Relaxed structures: AlB5N5P

In AlB5N5P, every Al atom was replaced by Ga or In. Each began in the structure of AlB5N5P, and the atoms and the lattice relaxed within its symmetry.

AlB5N5P (P3m1), unstable to distortion according to a learned potential, relaxed in r2SCAN+D3(BJ) (our DFT code):
{"group": "P3m1", "cell": {"a": 2.57, "c": 20.958}, "sites": [["Al", "1a", 0, 0, 0.5997], ["B", "1a", 0, 0, 0.0927], ["B", "1a", 0, 0, 0.2517], ["B", "1a", 0, 0, 0.4115], ["B", "1a", 0, 0, 0.7029], ["B", "1a", 0, 0, 0.9339], ["N", "1b", "1/3", "2/3", 0.2514], ["N", "1b", "1/3", "2/3", 0.5522], ["N", "1b", "1/3", "2/3", 0.9336], ["N", "1c", "2/3", "1/3", 0.0924], ["N", "1c", "2/3", "1/3", 0.4104], ["P", "1c", "2/3", "1/3", 0.7675]]}

AlB5N5P (P3m1), unstable to distortion according to a learned potential, relaxed in rVV10 (our DFT code):
{"group": "P3m1", "cell": {"a": 2.591, "c": 21.117}, "sites": [["Al", "1a", 0, 0, 0.6004], ["B", "1a", 0, 0, 0.0928], ["B", "1a", 0, 0, 0.2516], ["B", "1a", 0, 0, 0.4112], ["B", "1a", 0, 0, 0.7028], ["B", "1a", 0, 0, 0.934], ["N", "1b", "1/3", "2/3", 0.2514], ["N", "1b", "1/3", "2/3", 0.552], ["N", "1b", "1/3", "2/3", 0.9338], ["N", "1c", "2/3", "1/3", 0.0926], ["N", "1c", "2/3", "1/3", 0.4103], ["P", "1c", "2/3", "1/3", 0.7671]]}

AlB5N5P (P3m1), unstable to distortion according to a learned potential, relaxed in LDA (VASP):
{"group": "P3m1", "cell": {"a": 2.559, "c": 20.628}, "sites": [["Al", "1a", 0, 0, 0.5996], ["B", "1a", 0, 0, 0.0932], ["B", "1a", 0, 0, 0.251], ["B", "1a", 0, 0, 0.4101], ["B", "1a", 0, 0, 0.7038], ["B", "1a", 0, 0, 0.9354], ["N", "1b", "1/3", "2/3", 0.2507], ["N", "1b", "1/3", "2/3", 0.55], ["N", "1b", "1/3", "2/3", 0.9351], ["N", "1c", "2/3", "1/3", 0.0928], ["N", "1c", "2/3", "1/3", 0.4091], ["P", "1c", "2/3", "1/3", 0.7692]]}

AlB5N5P (P3m1), unstable to distortion according to a learned potential, relaxed in r2SCAN+rVV10 (our DFT code):
{"group": "P3m1", "cell": {"a": 2.573, "c": 20.878}, "sites": [["Al", "1a", 0, 0, 0.5991], ["B", "1a", 0, 0, 0.0932], ["B", "1a", 0, 0, 0.2514], ["B", "1a", 0, 0, 0.4105], ["B", "1a", 0, 0, 0.7029], ["B", "1a", 0, 0, 0.9351], ["N", "1b", "1/3", "2/3", 0.2511], ["N", "1b", "1/3", "2/3", 0.5514], ["N", "1b", "1/3", "2/3", 0.9349], ["N", "1c", "2/3", "1/3", 0.0929], ["N", "1c", "2/3", "1/3", 0.4095], ["P", "1c", "2/3", "1/3", 0.768]]}

GaB5N5P (P3m1), unstable to distortion according to a learned potential, relaxed in r2SCAN+D3(BJ) (our DFT code):
{"group": "P3m1", "cell": {"a": 2.572, "c": 21.038}, "sites": [["B", "1a", 0, 0, 0.0915], ["B", "1a", 0, 0, 0.2494], ["B", "1a", 0, 0, 0.4093], ["B", "1a", 0, 0, 0.7068], ["B", "1a", 0, 0, 0.9336], ["Ga", "1a", 0, 0, 0.6081], ["N", "1b", "1/3", "2/3", 0.2491], ["N", "1b", "1/3", "2/3", 0.5518], ["N", "1b", "1/3", "2/3", 0.9333], ["N", "1c", "2/3", "1/3", 0.0911], ["N", "1c", "2/3", "1/3", 0.4084], ["P", "1c", "2/3", "1/3", 0.7676]]}

GaB5N5P (P3m1), unstable to distortion according to a learned potential, relaxed in rVV10 (our DFT code):
{"group": "P3m1", "cell": {"a": 2.595, "c": 21.223}, "sites": [["B", "1a", 0, 0, 0.0916], ["B", "1a", 0, 0, 0.2497], ["B", "1a", 0, 0, 0.4088], ["B", "1a", 0, 0, 0.7077], ["B", "1a", 0, 0, 0.9333], ["Ga", "1a", 0, 0, 0.609], ["N", "1b", "1/3", "2/3", 0.2495], ["N", "1b", "1/3", "2/3", 0.5503], ["N", "1b", "1/3", "2/3", 0.9331], ["N", "1c", "2/3", "1/3", 0.0914], ["N", "1c", "2/3", "1/3", 0.408], ["P", "1c", "2/3", "1/3", 0.7675]]}

GaB5N5P (P3m1), unstable to distortion according to a learned potential, relaxed in LDA (VASP):
{"group": "P3m1", "cell": {"a": 2.56, "c": 20.681}, "sites": [["B", "1a", 0, 0, 0.0923], ["B", "1a", 0, 0, 0.2493], ["B", "1a", 0, 0, 0.4075], ["B", "1a", 0, 0, 0.7073], ["B", "1a", 0, 0, 0.9351], ["Ga", "1a", 0, 0, 0.6077], ["N", "1b", "1/3", "2/3", 0.2489], ["N", "1b", "1/3", "2/3", 0.5497], ["N", "1b", "1/3", "2/3", 0.9348], ["N", "1c", "2/3", "1/3", 0.0919], ["N", "1c", "2/3", "1/3", 0.4067], ["P", "1c", "2/3", "1/3", 0.769]]}

GaB5N5P (P3m1), unstable to distortion according to a learned potential, relaxed in r2SCAN+rVV10 (our DFT code):
{"group": "P3m1", "cell": {"a": 2.575, "c": 20.938}, "sites": [["B", "1a", 0, 0, 0.092], ["B", "1a", 0, 0, 0.2497], ["B", "1a", 0, 0, 0.4085], ["B", "1a", 0, 0, 0.7066], ["B", "1a", 0, 0, 0.9344], ["Ga", "1a", 0, 0, 0.6073], ["N", "1b", "1/3", "2/3", 0.2493], ["N", "1b", "1/3", "2/3", 0.5508], ["N", "1b", "1/3", "2/3", 0.9342], ["N", "1c", "2/3", "1/3", 0.0916], ["N", "1c", "2/3", "1/3", 0.4077], ["P", "1c", "2/3", "1/3", 0.7679]]}

InB5N5P (P3m1), unstable to distortion according to a learned potential, relaxed in r2SCAN+D3(BJ) (our DFT code):
{"group": "P3m1", "cell": {"a": 2.606, "c": 21.525}, "sites": [["B", "1a", 0, 0, 0.0909], ["B", "1a", 0, 0, 0.2459], ["B", "1a", 0, 0, 0.4014], ["B", "1a", 0, 0, 0.7209], ["B", "1a", 0, 0, 0.936], ["In", "1a", 0, 0, 0.6149], ["N", "1b", "1/3", "2/3", 0.2456], ["N", "1b", "1/3", "2/3", 0.5415], ["N", "1b", "1/3", "2/3", 0.9358], ["N", "1c", "2/3", "1/3", 0.0907], ["N", "1c", "2/3", "1/3", 0.4008], ["P", "1c", "2/3", "1/3", 0.7757]]}

InB5N5P (P3m1), unstable to distortion according to a learned potential, relaxed in rVV10 (our DFT code):
{"group": "P3m1", "cell": {"a": 2.63, "c": 21.719}, "sites": [["B", "1a", 0, 0, 0.0912], ["B", "1a", 0, 0, 0.2458], ["B", "1a", 0, 0, 0.4007], ["B", "1a", 0, 0, 0.722], ["B", "1a", 0, 0, 0.9363], ["In", "1a", 0, 0, 0.6154], ["N", "1b", "1/3", "2/3", 0.2456], ["N", "1b", "1/3", "2/3", 0.5397], ["N", "1b", "1/3", "2/3", 0.9362], ["N", "1c", "2/3", "1/3", 0.091], ["N", "1c", "2/3", "1/3", 0.4002], ["P", "1c", "2/3", "1/3", 0.7758]]}

InB5N5P (P3m1), unstable to distortion according to a learned potential, relaxed in LDA (VASP):
{"group": "P3m1", "cell": {"a": 2.593, "c": 21.167}, "sites": [["B", "1a", 0, 0, 0.0914], ["B", "1a", 0, 0, 0.2453], ["B", "1a", 0, 0, 0.3998], ["B", "1a", 0, 0, 0.7215], ["B", "1a", 0, 0, 0.9374], ["In", "1a", 0, 0, 0.6149], ["N", "1b", "1/3", "2/3", 0.245], ["N", "1b", "1/3", "2/3", 0.5398], ["N", "1b", "1/3", "2/3", 0.9372], ["N", "1c", "2/3", "1/3", 0.0911], ["N", "1c", "2/3", "1/3", 0.3992], ["P", "1c", "2/3", "1/3", 0.7775]]}

InB5N5P (P3m1), unstable to distortion according to a learned potential, relaxed in r2SCAN+rVV10 (our DFT code):
{"group": "P3m1", "cell": {"a": 2.609, "c": 21.435}, "sites": [["B", "1a", 0, 0, 0.0912], ["B", "1a", 0, 0, 0.246], ["B", "1a", 0, 0, 0.4009], ["B", "1a", 0, 0, 0.7208], ["B", "1a", 0, 0, 0.9369], ["In", "1a", 0, 0, 0.6143], ["N", "1b", "1/3", "2/3", 0.2457], ["N", "1b", "1/3", "2/3", 0.5406], ["N", "1b", "1/3", "2/3", 0.9367], ["N", "1c", "2/3", "1/3", 0.0909], ["N", "1c", "2/3", "1/3", 0.4002], ["P", "1c", "2/3", "1/3", 0.7759]]}
